Trigonal Zr2Rh4AlPb from first principles

This crystal was built from Zr2Rh4AlSb (R-3m; itself made from ScRh2Al by substitution) by replacing Sb by Pb.

How was it computed?
The geometry is from r2SCAN (our DFT code, 500 eV cutoff) under symmetry constraints. Values from PBEsol (VASP), the machine-learned potential PET-OMAD-S and rVV10 (our DFT code) follow a separate relaxation.

Computing times, on virtual CPUs of a shared Intel Xeon (Granite Rapids) server
Method | k-points | One run
r2SCAN (our DFT code) | 9×9×9 | 3.3 min on 1 CPU
r2SCAN (VASP) | 9×9×9 | not given
PBEsol (VASP) | 9×9×9 | not given
rVV10 (our DFT code) | 9×9×9 | 55 s on 1 CPU
TPSS (VASP) | 9×9×9 | not given
PET-OMAD-S | n/a | under 1 s on 1 CPU
One run is the wall time to compute the 8-atom cell from scratch, at fixed geometry with those k-points, plus any analysis of its bands, orbitals and charges, which differs between methods.

The density of states is a broadened average over interpolated bands, and can be 20% or more from the value at the Fermi level itself.

What does the calculation predict?
Method | Formation energy (eV/atom) | Volume per atom (Å³) | Bulk modulus (GPa) | Density of states at E_F (states/eV per atom)
r2SCAN | −0.815 | 16.81 | n/a | 0.57
PBEsol | −0.739 | 16.49 | n/a | 0.63
PET-OMAD-S | −0.753 | 16.45 | 156 | n/a
rVV10 | −0.710 | 17.50 | n/a | 0.65

It has no band gap in r2SCAN.

What is known of its stability?
At 0 K, PET-OMAD-S finds no imaginary vibration in a supercell of 32 atoms.

Where are the atoms?
The crystal is trigonal (R-3m). Its primitive cell in POSCAR format:
Zr2Rh4AlPb
1.0
2.2507 -3.8982 0
4.5013 0 0
-2.2507 1.2994 7.6622
Al Zr Rh Pb
1 2 4 1
Direct
0 0 0
0.2523 0.2523 0.7569
0.7477 0.7477 0.2431
0.6312 0.6312 0.8936
0.3688 0.3688 0.1064
0.1094 0.1094 0.3282
0.8906 0.8906 0.6718
0.5 0.5 0.5